Computed properties of LiMnC2O6 (R32)

LiMnC2O6 was derived from LiVC2O6 (R32) by replacing V by Mn.

PBE: plane-wave DFT (VASP), gave the structure
PET-OMat-S: machine-learned potential, relaxed for itself

Computing times, on virtual CPUs of a shared server
Method | k-points | One run
PBE (VASP) | 8×8×8 | 3.8 min on 2 CPUs
SCAN (VASP) | 8×8×8 | 4.4 min on 6 CPUs
PET-OMat-S | n/a | under 1 s on 1 CPU
One run is the wall time to compute the 10-atom cell from scratch, at fixed geometry with those k-points, plus any analysis of its bands, orbitals and charges, which differs between methods.

A machine-learned potential finds that this structure, once disturbed, distorts and gains at least 25 meV per atom. The density of states is a broadened average over interpolated bands, and can be 20% or more from the value at the Fermi level itself. PBE often misses the gap of magnetic compounds like this one. The formation energy's elemental references include diamond-cubic C and antiferromagnetic fcc Mn. Bulk LiMnC2O6 was computed with parallel spins. At its relaxed geometry under PBE, one antiparallel start ends about 15 meV per magnetic atom higher, and no other order was tried.

{"space_group": "R32 (No. 155, hexagonal axes)", "abc_angstrom": [4.648, 4.648, 16.257], "angles": [90, 90, 120], "sites": [["Li", "3b", 0, 0, 0.5], ["C", "6c", 0, 0, 0.2547], ["O", "18f", 0.378, 0.3117, 0.0793], ["Mn", "3a", 0, 0, 0]]}

At 0 K, PET-OMat-S finds it unstable, with imaginary vibration at the zone centre (down to 224i cm⁻¹).

Property | Method and value
Formation energy (eV/atom) | PBE gives −1.522
Spin moment per atom (μB) | PBE gives 0.40
Volume per atom (Å³) | PBE gives 10.14, PET-OMat-S gives 10.32
Density of states at E_F (states/eV per atom) | PBE gives 0.48

It has no band gap in PBE, and the states at the Fermi level are mainly Mn d and O p.